Tetragonal InZnSb from first principles

This crystal was derived from NaZnSb (P4/nmm) by replacing Na by In.

Structure relaxed by PBEsol in a DFT program.

Computing times, on virtual CPUs of a shared Intel Xeon (Granite Rapids) server
Method | k-points | One run
PBEsol | 9×9×6 | 66 s on 1 CPU
r2SCAN | 9×9×6 | 94 s on 1 CPU
One run is the wall time to compute the 6-atom cell from scratch, at fixed geometry with those k-points, plus any analysis of its bands, orbitals and charges, which differs between methods.

The cell's proportions changed by 36% as it relaxed. A machine-learned potential finds that this structure, once disturbed, distorts and gains at least 10 meV per atom. PBEsol: This metal's shear constants change too much with the k-mesh or smearing to give. The plasma energy is the unscreened one, from the bands' slopes on the Fermi surface, which was sampled on a fine grid of its own, and not on the k-mesh. It is not the plasmon's energy, which is shifted by transitions between bands. Among metals that have been measured, Drude fits to optical data mostly come within 10% of such values for simple and noble metals. They are up to about 40% lower for transition metals and their compounds, and lower still for strongly correlated ones. The mean over directions is a root mean square, and can be far from the value in any one direction: here the values in the basal plane and along c differ by a factor of up to 1.6. The product ρλ of resistivity and mean free path follows from the Fermi surface alone, which was sampled on a fine grid of its own, and not on the k-mesh. It assumes one mean free path λ for all electrons, and gives neither ρ nor λ by itself. The smaller it is, the less resistivity a thin film's or wire's surfaces add. As a guide to real films it is rough: among metals that have been measured, fits to resistivity against thickness match it for some, and are larger for most, at times tenfold. The mean over directions is a harmonic one, and can be far from the value in any one direction: here the values in the basal plane and along c differ by a factor of up to 2.3.

The crystal is tetragonal, P4/nmm (No. 129, origin choice 1), with a = 3.976 Å, c = 9.116 Å. Its sites are In 2c (0, 1/2, 0.404); Zn 2a (0, 0, 0); Sb 2c (1/2, 0, 0.206).

In PBEsol it is unstable against its elements.

Property | PBEsol
Formation energy (eV/atom) | 0.052
Volume per atom (Å³) | 24.02
Drude plasma energy (mean over directions), in eV | 5.78
Resistivity times mean free path, ρλ (mean over directions), in 10⁻¹⁶ Ω m² | 14.4

It has no band gap in PBEsol. The machine-learned potential SevenNet-0 has no result, as it relaxes the crystal to another structure.